TiSnPtS6 (P-31c)

This crystal was derived from HfSnPtS6 (P312; itself made from SnS2 by substitution) by rearranging the Sn and Hf atoms into a pattern of space group P-31c, then replacing Hf by Ti.

Method
r2SCAN+rVV10: meta-GGA DFT (VASP), gave the structure
HSE06: hybrid DFT (VASP), at the r2SCAN+rVV10 geometry
rev-vdW-DF2: plane-wave DFT (Quantum ESPRESSO), relaxed for itself

Computing times, on virtual CPUs of a shared Intel Xeon server
Method | k-points | One run
r2SCAN+rVV10 (VASP) | 4×4×2 | not given
rev-vdW-DF2 (Quantum ESPRESSO) | 4×4×2 | 6.3 min on 8 CPUs
GLLB-SC (GPAW) | 4×4×2 | not given
SCAN+rVV10 (VASP) | 4×4×2 | not given
HSE06 (VASP) | 2×2×1 | not given
sX-LDA (VASP) | 2×2×1 | not given
One run is the wall time to compute the 18-atom cell from scratch, at fixed geometry with those k-points, plus any analysis of its bands, orbitals and charges, which differs between methods.

Spin-orbit coupling is left out of the properties listed below, though the crystal holds Pt. The formation energy's elemental references include the S8 molecule.

Properties
Property | r2SCAN+rVV10 | HSE06 | rev-vdW-DF2
Band gap (eV) | 0.82 | 1.47 | 0.40
Formation energy (eV/atom) | −0.823 | n/a | −0.745
Volume per atom (Å³) | 21.09 | n/a | 21.02
Harmonic-mean electron mass (m_e) | 1.163 | n/a | n/a
Harmonic-mean hole mass (m_e) | 1.05 | n/a | n/a

In r2SCAN+rVV10 the gap is indirect; the valence edge is mainly S p; the conduction edge is mainly Ti d.

Structure
The crystal is trigonal (P-31c). Its primitive cell in POSCAR format:
TiSnPtS6
1.0
6.1255 0 0
-3.0628 5.3049 0
0 0 11.6829
S Sn Ti Pt
12 2 2 2
Direct
0.9786 0.3185 0.1188
0.9913 0.3439 0.6188
0.3526 0.3439 0.3812
0.3399 0.3185 0.8812
0.6783 0.6569 0.1188
0.6529 0.6442 0.6188
0.9913 0.6442 0.3812
0.9786 0.6569 0.8812
0.3399 0.0182 0.1188
0.3526 0.0055 0.6188
0.6529 0.0055 0.3812
0.6783 0.0182 0.8812
0.3323 0.6645 0
0.9989 0.9979 0.5
0.3323 0.6645 0.5
0.9989 0.9979 0
0.6656 0.3312 0
0.6656 0.3312 0.5